Relaxed structures: SnS2

In SnS2, one Sn atom in 8 was replaced by Ti or In. All runs used one cell of 24 atoms, in which the atoms and the lattice relaxed.

Ti substituting for Sn in SnS2 (I41/amd), 1 in 8, relaxed in r2SCAN (VASP):
{"group": "P2/m", "cell": {"a": 7.303, "b": 7.377, "c": 10.361, "beta": 90.82}, "sites": [["S", "2m", 0.0011, 0, 0.2614], ["S", "2m", 0.4897, 0, 0.7467], ["S", "2n", 0.002, 0.5, 0.2494], ["S", "2n", 0.4908, 0.5, 0.7513], ["S", "4o", 0.2397, 0.2373, 0.4999], ["S", "4o", 0.2495, 0.255, 0.9963], ["Sn", "1b", 0, 0.5, 0], ["Sn", "1e", 0.5, 0.5, 0], ["Sn", "1g", 0.5, 0, 0.5], ["Sn", "4o", 0.2431, 0.2508, 0.7468], ["Ti", "1c", 0, 0, 0.5]]}

Ti substituting for Sn in SnS2 (I41/amd), 1 in 8, relaxed in PBEsol (GPAW):
{"group": "P2/m", "cell": {"a": 7.231, "b": 7.319, "c": 10.261, "beta": 90.99}, "sites": [["S", "2m", 0.0057, 0, 0.2609], ["S", "2m", 0.4912, 0, 0.7483], ["S", "2n", 0.007, 0.5, 0.2513], ["S", "2n", 0.4928, 0.5, 0.7498], ["S", "4o", 0.238, 0.2393, 0.4976], ["S", "4o", 0.2495, 0.252, 0.9977], ["Sn", "1b", 0, 0.5, 0], ["Sn", "1e", 0.5, 0.5, 0], ["Sn", "1g", 0.5, 0, 0.5], ["Sn", "4o", 0.2415, 0.251, 0.7464], ["Ti", "1c", 0, 0, 0.5]]}
